Relaxed structures: AgCd2GaSe4

In AgCd2GaSe4, a fraction x of the Ag atoms was replaced by Cu. Every composition used one cell of 16 atoms with 2 of these sites, and the atoms and the lattice relaxed.

AgCd2GaSe4 (Pmn21), relaxed in PBEsol (VASP):
{"group": "Pmn2_1", "cell": {"a": 8.441, "b": 7.226, "c": 6.894}, "sites": [["Ag", "2a", 0, 0.8438, 0], ["Cd", "4b", 0.2469, 0.6729, 0.5038], ["Ga", "2a", 0, 0.1759, 0.4993], ["Se", "2a", 0, 0.1747, 0.8503], ["Se", "2a", 0, 0.8613, 0.3783], ["Se", "4b", 0.24, 0.3243, 0.387]]}

CuAgCd4Ga2Se8 (Pm), relaxed in PBEsol (VASP):
{"group": "Pm", "cell": {"a": 6.826, "b": 8.301, "c": 7.197, "beta": 90.15}, "sites": [["Ag", "1b", 0.4992, 0.5, 0.8462], ["Cd", "2c", 0.4932, 0.2394, 0.3239], ["Cd", "2c", 0.9979, 0.2459, 0.6703], ["Cu", "1a", 0.0035, 0, 0.1572], ["Ga", "1a", 0.5026, 0, 0.8302], ["Ga", "1b", 0.9986, 0.5, 0.1737], ["Se", "1a", 0.1467, 0, 0.8532], ["Se", "1a", 0.6501, 0, 0.137], ["Se", "1b", 0.1186, 0.5, 0.8578], ["Se", "1b", 0.6453, 0.5, 0.1781], ["Se", "2c", 0.1064, 0.2457, 0.316], ["Se", "2c", 0.6108, 0.2398, 0.6731]]}

CuAgCd4Ga2Se8 (Pm), relaxed in r2SCAN (VASP):
{"group": "Pm", "cell": {"a": 6.875, "b": 8.38, "c": 7.239, "beta": 90.2}, "sites": [["Ag", "1b", 0.4992, 0.5, 0.8454], ["Cd", "2c", 0.4931, 0.2393, 0.3228], ["Cd", "2c", 0.9981, 0.246, 0.6712], ["Cu", "1a", 0.0035, 0, 0.1561], ["Ga", "1a", 0.503, 0, 0.83], ["Ga", "1b", 0.9979, 0.5, 0.1747], ["Se", "1a", 0.1497, 0, 0.8515], ["Se", "1a", 0.6484, 0, 0.1353], ["Se", "1b", 0.1151, 0.5, 0.8603], ["Se", "1b", 0.6478, 0.5, 0.1812], ["Se", "2c", 0.1062, 0.2484, 0.3159], ["Se", "2c", 0.6109, 0.2366, 0.6728]]}

CuCd2GaSe4 (Pmn21), relaxed in PBEsol (VASP):
{"group": "Pmn2_1", "cell": {"a": 8.161, "b": 7.164, "c": 6.764}, "sites": [["Cd", "4b", 0.2475, 0.6735, 0.5048], ["Cu", "2a", 0, 0.8412, 0.9982], ["Ga", "2a", 0, 0.1679, 0.5], ["Se", "2a", 0, 0.147, 0.8581], ["Se", "2a", 0, 0.8594, 0.353], ["Se", "4b", 0.2465, 0.6809, 0.8952]]}
